Relaxed structures: NiMoP2

One point defect at a time was put into NiMoP2: Mo-on-P antisite; Ni-on-Mo antisite; Ni interstitial. The perfect cell has 32 atoms. Its lattice was held, and the atoms relaxed.

A neutral Mo-on-P antisite in NiMoP2 (P63/mmc), 32-atom cell, relaxed in PBEsol (VASP):
{"group": "P3m1", "cell": {"a": 6.627, "c": 11.049}, "sites": [["Mo", "1a", 0, 0, 0.3638], ["Mo", "1b", "1/3", "2/3", 0.2509], ["Mo", "1b", "1/3", "2/3", 0.7463], ["Mo", "3d", 0.3303, 0.1651, 0.7516], ["Mo", "3d", 0.3734, 0.1867, 0.2464], ["Ni", "1b", "1/3", "2/3", 0.5016], ["Ni", "1b", "1/3", "2/3", 0.9967], ["Ni", "3d", 0.3164, 0.1582, 0.0014], ["Ni", "3d", 0.3534, 0.1767, 0.5039], ["P", "1a", 0, 0, 0.1351], ["P", "1c", "2/3", "1/3", 0.6227], ["P", "1c", "2/3", "1/3", 0.8929], ["P", "3d", 0.0018, 0.5009, 0.3928], ["P", "3d", 0.0023, 0.5012, 0.1018], ["P", "3d", 0.1626, 0.3252, 0.605], ["P", "3d", 0.1674, 0.3347, 0.8865]]}

A neutral Ni-on-Mo antisite in NiMoP2 (P63/mmc), 32-atom cell, relaxed in PBEsol (VASP):
{"group": "P-6m2", "cell": {"a": 6.627, "c": 11.049}, "sites": [["Mo", "1a", 0, 0, 0], ["Mo", "3j", 0.5019, 0.0039, 0], ["Mo", "3k", 0.0044, 0.5022, 0.5], ["Ni", "1b", 0, 0, 0.5], ["Ni", "2g", 0, 0, 0.2516], ["Ni", "6n", 0, 0.5, 0.2504], ["P", "2h", "1/3", "2/3", 0.3619], ["P", "2i", "2/3", "1/3", 0.1439], ["P", "6n", 0.1665, 0.333, 0.1387], ["P", "6n", 0.3259, 0.1629, 0.3662]]}

A neutral Ni interstitial in NiMoP2 (P63/mmc), 32-atom cell, relaxed in PBEsol (VASP):
{"group": "P3m1", "cell": {"a": 6.627, "c": 11.049}, "sites": [["Mo", "1b", "1/3", "2/3", 0.2481], ["Mo", "1b", "1/3", "2/3", 0.7601], ["Mo", "3d", 0.3314, 0.1657, 0.2505], ["Mo", "3d", 0.3405, 0.1703, 0.758], ["Ni", "1a", 0, 0, 0.5865], ["Ni", "1b", "1/3", "2/3", 0.0026], ["Ni", "1b", "1/3", "2/3", 0.496], ["Ni", "3d", 0.3316, 0.1658, 0.0043], ["Ni", "3d", 0.3712, 0.1856, 0.498], ["P", "1a", 0, 0, 0.1134], ["P", "1a", 0, 0, 0.3889], ["P", "1c", "2/3", "1/3", 0.6234], ["P", "1c", "2/3", "1/3", 0.8993], ["P", "3d", 0.0021, 0.5011, 0.3852], ["P", "3d", 0.1654, 0.3307, 0.8942], ["P", "3d", 0.1778, 0.3556, 0.6179], ["P", "3d", 0.5, 0, 0.1128]]}
